Relaxed structures from a DFT study of C on Mo's site in MoSe2 (P63/mmc)

They can include metastable forms and reference structures, such as a clean host or a free molecule. Learned potentials proposed many of the starting structures, and made any amorphous part.

A periodic cell (CMo17Se36, charge -2), relaxed in r2SCAN+rVV10:
54
Lattice="9.916 0 0 4.958 8.5875 0 0 0 13.0926" pbc="T T T"
Se 11.506 6.676 1.537
Se 5.078 0.934 1.61
Se 1.797 1.005 1.604
Se 6.578 3.839 1.6
Se 9.852 3.87 1.645
Se 4.913 6.646 1.625
Se 8.207 6.727 1.635
Se 3.208 3.789 1.673
Se 8.491 1.011 1.755
C 9.66 0.439 3.243
Mo 3.391 1.794 3.282
Mo 6.666 1.951 3.267
Mo 4.912 4.737 3.275
Mo 8.178 4.809 3.27
Mo 11.445 4.86 3.276
Mo 9.94 7.616 3.274
Mo 13.051 7.564 3.268
Mo 6.575 7.73 3.28
Se 8.54 1.049 4.735
Se 5.091 0.931 4.937
Se 3.209 3.792 4.882
Se 6.582 3.836 4.942
Se 9.855 3.873 4.91
Se 4.906 6.652 4.925
Se 8.213 6.714 4.912
Se 1.831 0.969 4.998
Se 11.512 6.684 5.008
Se 3.312 1.919 8.153
Se 6.619 1.919 8.16
Se 9.924 1.925 8.161
Se 4.956 4.782 8.156
Se 8.268 4.784 8.151
Se 11.565 4.782 8.152
Se 6.61 7.647 8.156
Se 9.917 7.645 8.162
Se 13.226 7.647 8.16
Mo 1.668 0.97 9.818
Mo 4.966 0.971 9.821
Mo 8.276 0.971 9.82
Mo 3.308 3.831 9.82
Mo 6.618 3.836 9.819
Mo 9.921 3.84 9.82
Mo 4.965 6.693 9.82
Mo 8.263 6.693 9.82
Mo 11.576 6.692 9.82
Se 3.309 1.916 11.49
Se 6.62 1.921 11.481
Se 9.926 1.924 11.477
Se 4.957 4.78 11.483
Se 8.266 4.784 11.487
Se 11.566 4.783 11.486
Se 6.609 7.649 11.483
Se 9.916 7.642 11.478
Se 13.225 7.646 11.481

A periodic cell (CMo17Se36, charge -2), relaxed in r2SCAN+rVV10:
54
Lattice="9.916 0 0 4.958 8.5875 0 0 0 13.0926" pbc="T T T"
Se 5.039 0.938 1.553
Se 8.267 0.886 1.606
Se 3.383 3.842 1.617
Se 11.582 6.622 1.624
Se 4.995 6.668 1.608
Se 8.315 6.725 1.617
Se 1.634 1.043 1.673
Se 6.721 3.8 1.675
Se 9.857 3.733 1.829
C 11.193 2.372 3.119
Mo 3.443 1.867 3.248
Mo 6.636 7.65 3.243
Mo 6.605 1.839 3.274
Mo 11.581 4.74 3.325
Mo 5.035 4.772 3.282
Mo 8.338 4.874 3.341
Mo 13.244 7.564 3.258
Mo 9.949 7.67 3.282
Se 1.433 1.149 4.648
Se 8.305 0.941 4.859
Se 3.385 3.805 4.945
Se 6.686 3.77 4.915
Se 4.999 6.693 4.921
Se 11.614 6.684 4.94
Se 5.004 0.951 4.987
Se 8.271 6.816 4.955
Se 9.905 3.993 5.074
Se 3.297 1.903 8.166
Se 6.607 1.897 8.159
Se 9.903 1.901 8.167
Se 4.952 4.767 8.169
Se 8.255 4.768 8.159
Se 11.56 4.764 8.162
Se 6.599 7.634 8.173
Se 9.91 7.626 8.171
Se 13.212 7.632 8.161
Mo 8.253 0.95 9.828
Mo 1.649 0.958 9.831
Mo 4.96 0.956 9.83
Mo 3.301 3.815 9.829
Mo 6.611 3.809 9.829
Mo 9.91 3.821 9.821
Mo 4.95 6.682 9.829
Mo 8.257 6.676 9.828
Mo 11.571 6.674 9.828
Se 3.299 1.905 11.491
Se 6.609 1.897 11.502
Se 9.901 1.907 11.485
Se 4.952 4.764 11.487
Se 8.259 4.765 11.489
Se 11.556 4.761 11.49
Se 6.602 7.632 11.488
Se 9.909 7.623 11.486
Se 13.21 7.633 11.498

A periodic cell (CMo37Se76, charge -1, atomic moments summing to 0.8 μB), relaxed in r2SCAN+rVV10:
114
Lattice="-11.5687 -8.5875 0 -13.2214 5.725 0 -6.6107 0 -13.0926" pbc="T T T"
Se -8.388 0.876 -11.652
Se -24.812 -4.718 -11.476
Se -21.459 -4.695 -11.526
Se -18.185 -4.636 -11.476
Se -23.165 -1.859 -11.486
Se -13.247 -1.876 -11.477
Se -9.953 -1.908 -11.499
Se -19.844 -1.806 -11.498
Se -16.528 -1.828 -11.478
Se -24.822 0.984 -11.458
Se -21.51 1.01 -11.481
Se -18.183 1.018 -11.481
Se -14.891 1.021 -11.482
Se -11.616 0.979 -11.526
Se -19.807 3.847 -11.479
Se -16.569 3.903 -11.463
Se -14.919 -4.735 -11.44
Se -26.517 -1.858 -11.438
Se -16.937 -7.349 -11.047
Mo -19.822 -3.711 -9.851
Mo -8.289 -0.956 -9.892
Mo -9.916 1.941 -9.948
Mo -26.47 -3.78 -9.797
Mo -23.131 -3.777 -9.844
Mo -13.245 -3.772 -9.8
Mo -16.53 -3.706 -9.8
Mo -24.813 -0.926 -9.802
Mo -21.509 -0.892 -9.83
Mo -18.188 -0.877 -9.823
Mo -14.878 -0.877 -9.818
Mo -11.575 -0.921 -9.842
Mo -23.162 1.948 -9.81
Mo -19.846 1.938 -9.815
Mo -16.536 1.97 -9.813
Mo -13.226 1.953 -9.83
Mo -14.875 -6.602 -9.724
Mo -18.175 4.768 -9.717
C -17.915 -7.833 -9.432
Se -8.02 1.14 -8.478
Se -21.443 -4.755 -8.228
Se -18.186 -4.639 -8.173
Se -23.136 -1.881 -8.169
Se -19.85 -1.834 -8.171
Se -16.531 -1.807 -8.151
Se -13.224 -1.846 -8.161
Se -9.916 -1.842 -8.173
Se -21.509 0.989 -8.157
Se -18.187 1.004 -8.154
Se -14.868 1.015 -8.158
Se -11.514 1.005 -8.21
Se -13.202 3.857 -8.172
Se -14.904 -4.675 -8.119
Se -11.587 -4.733 -8.149
Se -26.432 -1.883 -8.111
Se -19.896 3.798 -8.123
Se -16.507 3.825 -8.106
Se -16.507 -7.61 -8.049
Se -18.181 -6.673 -4.926
Se -14.877 -6.681 -4.929
Se -11.571 -6.677 -4.93
Se -23.134 -3.818 -4.936
Se -19.832 -3.815 -4.935
Se -16.53 -3.813 -4.934
Se -13.22 -3.817 -4.931
Se -9.916 -3.815 -4.929
Se -21.486 -0.954 -4.931
Se -18.181 -0.953 -4.93
Se -14.871 -0.953 -4.931
Se -11.566 -0.954 -4.932
Se -4.96 -0.958 -4.926
Se -8.261 -0.95 -4.93
Se -19.834 1.904 -4.927
Se -16.527 1.907 -4.928
Se -13.218 1.907 -4.934
Se -9.908 1.906 -4.935
Se -14.873 4.772 -4.928
Mo -13.222 -7.634 -3.268
Mo -21.483 -4.77 -3.273
Mo -18.18 -4.764 -3.27
Mo -14.876 -4.767 -3.274
Mo -11.568 -4.769 -3.268
Mo -8.266 -4.772 -3.268
Mo -23.138 -1.908 -3.277
Mo -19.834 -1.909 -3.27
Mo -16.526 -1.907 -3.272
Mo -13.22 -1.908 -3.272
Mo -9.914 -1.907 -3.27
Mo -6.612 -1.91 -3.269
Mo -18.18 0.953 -3.268
Mo -14.871 0.955 -3.271
Mo -11.565 0.955 -3.274
Mo -8.261 0.956 -3.267
Mo -4.96 0.955 -3.269
Mo -16.525 3.816 -3.269
Mo -13.218 3.817 -3.275
Se -14.876 -6.676 -1.612
Se -11.567 -6.679 -1.61
Se -23.136 -3.811 -1.614
Se -19.835 -3.814 -1.61
Se -16.525 -3.814 -1.611
Se -13.221 -3.817 -1.609
Se -9.917 -3.816 -1.606
Se -6.613 -3.82 -1.608
Se -21.492 -0.957 -1.608
Se -18.18 -0.957 -1.61
Se -14.872 -0.954 -1.612
Se -11.568 -0.953 -1.612
Se -8.262 -0.954 -1.609
Se -4.959 -0.956 -1.609
Se -16.525 1.906 -1.611
Se -13.219 1.91 -1.614
Se -9.916 1.91 -1.611
Se -6.61 1.914 -1.61
Se -14.87 4.767 -1.611

A periodic cell (CMo37Se76, charge +1, atomic moments summing to 0.8 μB), relaxed in r2SCAN+rVV10:
114
Lattice="-11.5687 -8.5875 0 -13.2214 5.725 0 -6.6107 0 -13.0926" pbc="T T T"
Se -8.272 0.918 -11.593
Se -24.796 -4.749 -11.455
Se -21.48 -4.705 -11.506
Se -9.912 -1.951 -11.495
Se -19.834 -1.822 -11.465
Se -21.502 0.956 -11.455
Se -18.159 0.962 -11.452
Se -14.852 0.976 -11.458
Se -11.557 0.95 -11.5
Se -19.773 3.724 -11.516
Se -18.194 -4.666 -11.424
Se -26.507 -1.898 -11.392
Se -23.156 -1.885 -11.449
Se -16.502 -1.877 -11.434
Se -13.205 -1.919 -11.439
Se -24.813 0.954 -11.429
Se -16.527 3.843 -11.441
Se -14.926 -4.802 -11.343
Se -16.737 -7.528 -11.196
C -18.423 -7.856 -10.243
Mo -8.211 -1.007 -9.898
Mo -9.883 1.966 -9.897
Mo -26.444 -3.819 -9.764
Mo -23.126 -3.803 -9.803
Mo -13.226 -3.814 -9.753
Mo -19.832 -3.729 -9.833
Mo -24.797 -0.948 -9.771
Mo -21.496 -0.927 -9.789
Mo -18.165 -0.917 -9.783
Mo -14.836 -0.918 -9.787
Mo -11.514 -0.947 -9.812
Mo -23.138 1.915 -9.786
Mo -19.837 1.894 -9.794
Mo -16.506 1.921 -9.789
Mo -13.181 1.918 -9.813
Mo -16.559 -3.743 -9.727
Mo -18.189 4.71 -9.744
Mo -14.881 -6.71 -9.634
Se -7.757 1.267 -8.61
Se -21.436 -4.764 -8.18
Se -9.845 -1.859 -8.158
Se -11.461 0.979 -8.184
Se -11.559 -4.759 -8.11
Se -14.889 -4.743 -8.061
Se -18.173 -4.631 -8.105
Se -26.386 -1.931 -8.071
Se -23.129 -1.908 -8.126
Se -19.833 -1.865 -8.127
Se -13.177 -1.876 -8.131
Se -16.497 -1.821 -8.11
Se -21.493 0.962 -8.122
Se -18.169 0.977 -8.126
Se -14.83 0.983 -8.134
Se -19.849 3.8 -8.119
Se -16.512 3.786 -8.102
Se -13.189 3.811 -8.135
Se -16.403 -7.743 -7.985
Se -18.18 -6.673 -4.922
Se -14.874 -6.676 -4.921
Se -11.568 -6.672 -4.923
Se -23.133 -3.815 -4.926
Se -19.833 -3.813 -4.922
Se -16.528 -3.81 -4.922
Se -13.222 -3.812 -4.921
Se -9.914 -3.808 -4.92
Se -21.484 -0.95 -4.922
Se -18.178 -0.951 -4.921
Se -14.87 -0.952 -4.923
Se -11.563 -0.95 -4.922
Se -4.962 -0.954 -4.919
Se -8.259 -0.944 -4.918
Se -19.833 1.909 -4.917
Se -16.527 1.909 -4.922
Se -13.215 1.91 -4.925
Se -9.906 1.911 -4.923
Se -14.873 4.773 -4.922
Mo -13.219 -7.63 -3.266
Mo -21.483 -4.767 -3.263
Mo -18.179 -4.764 -3.263
Mo -14.873 -4.765 -3.263
Mo -11.568 -4.763 -3.264
Mo -8.265 -4.768 -3.261
Mo -23.136 -1.905 -3.269
Mo -19.832 -1.905 -3.263
Mo -16.525 -1.903 -3.263
Mo -13.218 -1.904 -3.264
Mo -9.913 -1.903 -3.261
Mo -6.612 -1.907 -3.26
Mo -18.179 0.957 -3.262
Mo -14.871 0.957 -3.266
Mo -11.563 0.958 -3.265
Mo -8.259 0.96 -3.256
Mo -4.958 0.957 -3.264
Mo -16.527 3.818 -3.266
Mo -13.216 3.819 -3.268
Se -14.872 -6.677 -1.607
Se -11.565 -6.673 -1.611
Se -23.136 -3.809 -1.606
Se -19.833 -3.811 -1.603
Se -16.526 -3.81 -1.604
Se -13.219 -3.811 -1.602
Se -9.917 -3.813 -1.6
Se -6.614 -3.817 -1.601
Se -21.489 -0.953 -1.603
Se -18.18 -0.951 -1.602
Se -8.262 -0.951 -1.6
Se -4.958 -0.953 -1.605
Se -14.872 -0.949 -1.605
Se -11.567 -0.949 -1.604
Se -16.525 1.909 -1.607
Se -13.218 1.911 -1.61
Se -9.914 1.914 -1.602
Se -6.607 1.916 -1.603
Se -14.872 4.769 -1.611

A periodic cell (CMo17Se36, charge +1, net moment 1 μB), relaxed in HSE06:
54
Lattice="9.916 0 0 4.958 8.5875 0 0 0 13.0926" pbc="T T T"
Se 3.256 3.824 1.527
Se 8.26 6.716 1.527
Se 1.712 0.878 1.558
Se 5.062 0.987 1.601
Se 6.588 3.811 1.58
Se 9.851 3.968 1.553
Se 4.908 6.711 1.577
Se 11.617 6.806 1.596
Se 8.904 1.361 2.362
Mo 3.298 1.877 3.133
Mo 11.509 4.828 3.131
Mo 4.898 4.769 3.201
Mo 8.167 4.84 3.193
Mo 6.585 7.561 3.195
Mo 9.906 7.661 3.213
Mo 6.593 1.984 3.325
Mo 13.247 7.629 3.322
C 9.697 1.815 4.149
Se 1.486 0.96 4.735
Se 9.813 3.723 4.735
Se 3.201 3.793 4.768
Se 4.88 0.967 4.876
Se 6.537 3.889 4.885
Se 4.95 6.628 4.886
Se 8.248 6.706 4.872
Se 11.511 6.652 4.876
Se 8.204 0.95 5.103
Se 3.313 1.911 8.199
Se 6.612 1.914 8.197
Se 9.929 1.913 8.195
Se 4.962 4.77 8.202
Se 8.273 4.774 8.198
Se 11.577 4.769 8.199
Se 6.621 7.634 8.199
Se 9.924 7.636 8.199
Se 13.232 7.628 8.196
Mo 1.665 0.959 9.835
Mo 4.97 0.961 9.835
Mo 8.276 0.961 9.822
Mo 3.315 3.82 9.839
Mo 6.624 3.822 9.834
Mo 9.927 3.822 9.835
Mo 4.972 6.685 9.835
Mo 8.277 6.685 9.836
Mo 11.582 6.684 9.833
Se 3.313 1.904 11.472
Se 6.626 1.907 11.465
Se 9.918 1.906 11.466
Se 4.967 4.772 11.467
Se 8.273 4.771 11.468
Se 11.572 4.774 11.47
Se 6.619 7.638 11.468
Se 9.929 7.637 11.467
Se 13.229 7.642 11.462

A periodic cell (CMo17Se36, net moment 2 μB), relaxed in HSE06:
54
Lattice="9.916 0 0 4.958 8.5875 0 0 0 13.0926" pbc="T T T"
Se 9.904 3.907 1.52
Se 4.887 0.937 1.64
Se 3.398 3.829 1.613
Se 6.597 3.813 1.623
Se 11.596 6.724 1.62
Se 8.228 6.782 1.622
Se 8.193 0.958 1.684
Se 4.983 6.766 1.724
Se 1.41 1.128 1.93
C 10.742 2.757 2.849
Mo 6.547 1.866 3.241
Mo 8.25 4.827 3.198
Mo 11.607 4.775 3.187
Mo 3.344 1.94 3.341
Mo 4.979 4.801 3.289
Mo 9.917 7.612 3.288
Mo 13.169 7.6 3.342
Mo 6.66 7.651 3.401
Se 9.899 3.315 4.475
Se 4.992 0.934 4.938
Se 8.173 0.878 4.941
Se 3.32 3.848 4.925
Se 6.655 3.8 4.867
Se 11.53 6.585 4.925
Se 8.334 6.61 4.958
Se 4.957 6.698 4.97
Se 1.818 0.907 5.071
Se 3.307 1.905 8.188
Se 6.607 1.903 8.19
Se 9.91 1.902 8.186
Se 4.958 4.761 8.192
Se 8.264 4.757 8.196
Se 11.564 4.759 8.192
Se 6.609 7.623 8.187
Se 9.914 7.626 8.191
Se 13.216 7.626 8.184
Mo 8.262 0.949 9.822
Mo 1.655 0.951 9.817
Mo 4.961 0.952 9.827
Mo 3.308 3.812 9.828
Mo 6.612 3.81 9.831
Mo 9.919 3.809 9.831
Mo 4.958 6.677 9.823
Mo 8.265 6.676 9.826
Mo 11.572 6.675 9.824
Se 3.299 1.898 11.461
Se 6.609 1.896 11.467
Se 9.913 1.892 11.457
Se 4.956 4.767 11.462
Se 8.262 4.764 11.463
Se 11.57 4.765 11.461
Se 6.606 7.631 11.457
Se 9.915 7.626 11.46
Se 13.219 7.628 11.46

A periodic cell (CMo17Se36, charge -1, net moment 1 μB), relaxed in HSE06:
54
Lattice="9.916 0 0 4.958 8.5875 0 0 0 13.0926" pbc="T T T"
Se 9.92 3.873 1.484
Se 4.985 0.95 1.679
Se 3.377 3.826 1.674
Se 6.573 3.833 1.671
Se 8.26 6.746 1.655
Se 11.606 6.735 1.651
Se 4.987 6.761 1.771
Se 1.578 1.082 1.857
Se 8.374 1.089 1.871
C 9.934 2.171 2.481
Mo 8.25 4.768 3.218
Mo 11.607 4.765 3.22
Mo 4.97 4.804 3.339
Mo 9.937 7.615 3.321
Mo 3.393 1.941 3.353
Mo 6.55 1.956 3.358
Mo 6.695 7.627 3.401
Mo 13.173 7.614 3.394
Se 9.941 3.135 4.25
Se 1.794 0.886 5.026
Se 4.977 0.934 4.994
Se 8.165 0.891 5.02
Se 3.288 3.837 4.951
Se 6.66 3.857 4.958
Se 8.357 6.58 4.957
Se 11.528 6.582 4.959
Se 4.987 6.71 4.994
Se 3.307 1.906 8.186
Se 6.611 1.907 8.185
Se 9.916 1.909 8.184
Se 4.958 4.766 8.19
Se 8.268 4.762 8.193
Se 11.564 4.761 8.192
Se 6.613 7.627 8.184
Se 9.916 7.628 8.188
Se 13.219 7.63 8.182
Mo 1.658 0.952 9.819
Mo 4.962 0.954 9.824
Mo 8.266 0.953 9.819
Mo 3.309 3.814 9.828
Mo 6.613 3.815 9.828
Mo 9.92 3.813 9.835
Mo 4.961 6.681 9.824
Mo 8.267 6.679 9.825
Mo 11.574 6.678 9.824
Se 3.304 1.899 11.463
Se 6.612 1.9 11.463
Se 9.916 1.896 11.46
Se 4.957 4.769 11.463
Se 8.258 4.769 11.463
Se 11.574 4.769 11.463
Se 6.609 7.632 11.46
Se 9.918 7.63 11.46
Se 13.222 7.633 11.461

A periodic cell (CMo17Se36, charge -2), relaxed in HSE06:
54
Lattice="9.916 0 0 4.958 8.5875 0 0 0 13.0926" pbc="T T T"
Se 9.925 3.885 1.491
Se 11.611 6.741 1.641
Se 4.986 0.957 1.685
Se 3.359 3.807 1.685
Se 6.59 3.816 1.681
Se 4.985 6.72 1.73
Se 8.258 6.753 1.655
Se 1.548 1.073 1.892
Se 8.401 1.084 1.91
C 9.934 2.205 2.519
Mo 8.267 4.793 3.215
Mo 11.592 4.79 3.222
Mo 4.973 4.788 3.327
Mo 9.939 7.625 3.316
Mo 3.385 1.919 3.366
Mo 6.556 1.942 3.373
Mo 6.659 7.61 3.382
Mo 13.211 7.595 3.373
Se 9.936 3.196 4.28
Se 3.286 3.837 4.942
Se 6.667 3.858 4.949
Se 8.345 6.601 4.948
Se 1.788 0.885 5.047
Se 4.979 0.926 4.997
Se 11.545 6.612 4.958
Se 4.982 6.689 4.978
Se 8.156 0.882 5.056
Se 3.305 1.905 8.177
Se 6.612 1.907 8.176
Se 9.916 1.908 8.177
Se 4.958 4.765 8.185
Se 8.266 4.762 8.189
Se 11.564 4.762 8.186
Se 6.612 7.626 8.178
Se 9.915 7.627 8.182
Se 13.221 7.629 8.175
Mo 1.658 0.951 9.813
Mo 4.962 0.955 9.818
Mo 8.265 0.952 9.813
Mo 3.309 3.812 9.824
Mo 6.613 3.812 9.825
Mo 9.919 3.813 9.831
Mo 4.961 6.679 9.824
Mo 8.266 6.678 9.823
Mo 11.575 6.679 9.82
Se 3.304 1.898 11.46
Se 6.612 1.898 11.46
Se 9.916 1.895 11.456
Se 4.957 4.766 11.463
Se 8.258 4.768 11.461
Se 11.574 4.769 11.46
Se 6.609 7.634 11.46
Se 9.919 7.632 11.458
Se 13.221 7.634 11.459

A periodic cell (CMo17Se36, charge +2), relaxed in HSE06:
54
Lattice="9.916 0 0 4.958 8.5875 0 0 0 13.0926" pbc="T T T"
Se 1.705 0.876 1.548
Se 3.27 3.828 1.526
Se 8.268 6.713 1.518
Se 5.057 0.992 1.603
Se 6.592 3.803 1.566
Se 9.854 3.963 1.558
Se 4.908 6.72 1.558
Se 11.615 6.805 1.591
Se 8.89 1.348 2.364
Mo 3.289 1.892 3.129
Mo 11.514 4.824 3.123
Mo 4.914 4.782 3.192
Mo 8.168 4.834 3.18
Mo 6.59 7.562 3.17
Mo 9.907 7.661 3.213
Mo 6.586 1.997 3.328
Mo 13.25 7.618 3.311
C 9.69 1.804 4.152
Se 1.484 0.955 4.731
Se 9.812 3.716 4.731
Se 3.213 3.805 4.761
Se 4.871 0.972 4.871
Se 6.537 3.892 4.886
Se 4.949 6.635 4.881
Se 11.512 6.648 4.874
Se 8.25 6.707 4.861
Se 8.189 0.94 5.098
Se 3.315 1.91 8.205
Se 6.613 1.913 8.207
Se 9.927 1.912 8.203
Se 4.966 4.769 8.211
Se 8.273 4.775 8.206
Se 11.577 4.768 8.204
Se 6.621 7.632 8.206
Se 9.922 7.634 8.208
Se 13.234 7.629 8.205
Mo 1.666 0.958 9.839
Mo 4.969 0.962 9.842
Mo 8.277 0.962 9.83
Mo 3.316 3.82 9.844
Mo 6.626 3.822 9.842
Mo 9.927 3.823 9.84
Mo 4.973 6.687 9.845
Mo 8.276 6.685 9.845
Mo 11.583 6.683 9.839
Se 3.31 1.904 11.473
Se 6.626 1.908 11.469
Se 9.919 1.908 11.467
Se 4.965 4.772 11.468
Se 8.273 4.772 11.473
Se 11.573 4.774 11.47
Se 6.62 7.643 11.473
Se 9.928 7.636 11.467
Se 13.226 7.641 11.465

A periodic cell (CMo17Se36), relaxed in HSE06:
54
Lattice="9.916 0 0 4.958 8.5875 0 0 0 13.0926" pbc="T T T"
Se 9.883 3.876 1.517
Se 4.932 0.936 1.644
Se 6.565 3.827 1.623
Se 3.409 3.852 1.608
Se 8.229 6.746 1.645
Se 11.576 6.694 1.619
Se 8.22 0.948 1.715
Se 4.987 6.803 1.731
Se 1.497 1.13 1.873
C 10.76 2.713 2.807
Mo 8.213 4.745 3.212
Mo 11.602 4.751 3.186
Mo 6.547 1.934 3.281
Mo 3.361 1.953 3.321
Mo 4.97 4.833 3.296
Mo 9.92 7.599 3.291
Mo 13.132 7.646 3.311
Mo 6.669 7.672 3.408
Se 9.91 3.251 4.441
Se 4.985 0.94 4.937
Se 6.621 3.828 4.912
Se 3.314 3.852 4.923
Se 8.332 6.586 4.937
Se 11.535 6.58 4.923
Se 1.832 0.888 5.039
Se 8.144 0.907 4.958
Se 4.954 6.739 4.961
Se 3.307 1.905 8.192
Se 6.607 1.904 8.191
Se 9.911 1.903 8.188
Se 4.957 4.764 8.195
Se 8.264 4.758 8.197
Se 11.563 4.759 8.194
Se 6.61 7.624 8.19
Se 9.914 7.625 8.193
Se 13.215 7.627 8.187
Mo 8.261 0.95 9.824
Mo 1.654 0.951 9.821
Mo 4.96 0.952 9.829
Mo 3.307 3.813 9.829
Mo 6.612 3.811 9.832
Mo 9.919 3.81 9.834
Mo 4.957 6.68 9.826
Mo 8.265 6.675 9.828
Mo 11.572 6.675 9.827
Se 3.3 1.899 11.464
Se 6.61 1.897 11.467
Se 9.913 1.893 11.46
Se 4.955 4.769 11.463
Se 8.261 4.764 11.466
Se 11.571 4.764 11.464
Se 6.607 7.632 11.46
Se 9.915 7.626 11.463
Se 13.217 7.63 11.465

A periodic cell (CMo17Se36, charge +1, net moment 1 μB), relaxed in DD-RSH-CAM:
54
Lattice="9.916 0 0 4.958 8.5875 0 0 0 13.0926" pbc="T T T"
Se 3.257 3.825 1.526
Se 9.849 3.967 1.548
Se 8.26 6.716 1.526
Se 1.71 0.877 1.553
Se 5.061 0.988 1.6
Se 6.588 3.812 1.579
Se 4.909 6.71 1.576
Se 11.617 6.805 1.596
Se 8.904 1.361 2.361
Mo 3.296 1.881 3.133
Mo 11.511 4.824 3.131
Mo 4.898 4.769 3.202
Mo 8.168 4.838 3.194
Mo 6.584 7.563 3.195
Mo 9.906 7.66 3.212
Mo 6.593 1.983 3.324
Mo 13.246 7.631 3.321
C 9.697 1.815 4.149
Se 1.488 0.96 4.734
Se 9.815 3.725 4.734
Se 3.203 3.794 4.771
Se 4.88 0.967 4.876
Se 6.538 3.889 4.886
Se 4.95 6.629 4.887
Se 8.249 6.707 4.871
Se 11.511 6.652 4.877
Se 8.203 0.95 5.104
Se 3.313 1.911 8.199
Se 6.612 1.914 8.197
Se 9.929 1.913 8.195
Se 4.962 4.769 8.202
Se 8.273 4.774 8.198
Se 11.577 4.769 8.198
Se 6.621 7.634 8.199
Se 9.924 7.635 8.199
Se 13.232 7.628 8.196
Mo 1.665 0.959 9.835
Mo 4.97 0.961 9.835
Mo 8.277 0.961 9.822
Mo 3.315 3.82 9.84
Mo 6.625 3.823 9.835
Mo 9.927 3.822 9.835
Mo 4.972 6.685 9.836
Mo 8.277 6.685 9.837
Mo 11.582 6.684 9.834
Se 3.312 1.903 11.473
Se 6.626 1.907 11.466
Se 9.918 1.906 11.467
Se 4.966 4.771 11.467
Se 8.273 4.771 11.469
Se 11.571 4.774 11.471
Se 6.619 7.639 11.469
Se 9.929 7.637 11.468
Se 13.229 7.642 11.463

A periodic cell (CMo17Se36, net moment 2 μB), relaxed in DD-RSH-CAM:
54
Lattice="9.916 0 0 4.958 8.5875 0 0 0 13.0926" pbc="T T T"
Se 9.902 3.909 1.517
Se 4.888 0.938 1.638
Se 3.399 3.829 1.611
Se 6.598 3.812 1.622
Se 11.596 6.724 1.619
Se 8.229 6.784 1.62
Se 8.194 0.956 1.682
Se 4.983 6.765 1.723
Se 1.409 1.127 1.93
C 10.741 2.757 2.848
Mo 6.547 1.867 3.242
Mo 8.251 4.827 3.197
Mo 11.61 4.774 3.185
Mo 3.345 1.941 3.342
Mo 4.98 4.801 3.289
Mo 9.918 7.613 3.288
Mo 13.169 7.6 3.342
Mo 6.659 7.652 3.401
Se 9.898 3.312 4.476
Se 4.992 0.934 4.94
Se 8.172 0.879 4.945
Se 3.321 3.849 4.926
Se 6.656 3.8 4.869
Se 11.53 6.584 4.925
Se 8.334 6.611 4.96
Se 4.957 6.698 4.971
Se 1.817 0.909 5.073
Se 3.306 1.904 8.188
Se 6.607 1.902 8.188
Se 9.91 1.902 8.185
Se 4.958 4.761 8.191
Se 8.264 4.757 8.195
Se 11.564 4.759 8.191
Se 6.609 7.623 8.186
Se 9.914 7.626 8.19
Se 13.216 7.626 8.183
Mo 8.262 0.949 9.822
Mo 1.655 0.951 9.817
Mo 4.961 0.952 9.827
Mo 3.308 3.813 9.828
Mo 6.612 3.81 9.831
Mo 9.919 3.809 9.831
Mo 4.958 6.677 9.823
Mo 8.265 6.676 9.826
Mo 11.572 6.676 9.824
Se 3.298 1.897 11.462
Se 6.609 1.895 11.468
Se 9.913 1.892 11.458
Se 4.955 4.766 11.463
Se 8.262 4.763 11.464
Se 11.57 4.764 11.462
Se 6.605 7.631 11.458
Se 9.914 7.626 11.461
Se 13.219 7.628 11.461

A periodic cell (CMo17Se36, charge -1, net moment 1 μB), relaxed in DD-RSH-CAM:
54
Lattice="9.916 0 0 4.958 8.5875 0 0 0 13.0926" pbc="T T T"
Se 9.92 3.875 1.483
Se 4.985 0.95 1.675
Se 3.375 3.825 1.674
Se 6.576 3.832 1.672
Se 8.259 6.75 1.653
Se 11.606 6.738 1.65
Se 4.987 6.759 1.77
Se 1.579 1.081 1.855
Se 8.373 1.089 1.871
C 9.934 2.17 2.478
Mo 8.254 4.773 3.217
Mo 11.604 4.768 3.22
Mo 4.969 4.801 3.339
Mo 9.937 7.616 3.321
Mo 3.394 1.935 3.353
Mo 6.548 1.95 3.359
Mo 6.692 7.628 3.402
Mo 13.175 7.615 3.394
Se 9.941 3.133 4.251
Se 1.792 0.888 5.03
Se 4.977 0.933 4.998
Se 8.166 0.893 5.025
Se 3.286 3.836 4.951
Se 6.663 3.856 4.956
Se 8.356 6.583 4.958
Se 11.528 6.584 4.96
Se 4.987 6.708 4.995
Se 3.306 1.906 8.185
Se 6.611 1.907 8.184
Se 9.916 1.909 8.184
Se 4.958 4.766 8.189
Se 8.268 4.761 8.193
Se 11.564 4.761 8.191
Se 6.613 7.627 8.182
Se 9.916 7.628 8.187
Se 13.219 7.63 8.181
Mo 1.658 0.953 9.819
Mo 4.962 0.955 9.823
Mo 8.266 0.953 9.819
Mo 3.309 3.814 9.828
Mo 6.613 3.814 9.828
Mo 9.92 3.813 9.835
Mo 4.961 6.681 9.824
Mo 8.267 6.679 9.825
Mo 11.574 6.679 9.824
Se 3.304 1.899 11.464
Se 6.611 1.9 11.463
Se 9.916 1.895 11.461
Se 4.957 4.769 11.464
Se 8.258 4.769 11.464
Se 11.574 4.769 11.464
Se 6.609 7.632 11.461
Se 9.918 7.63 11.461
Se 13.221 7.633 11.462
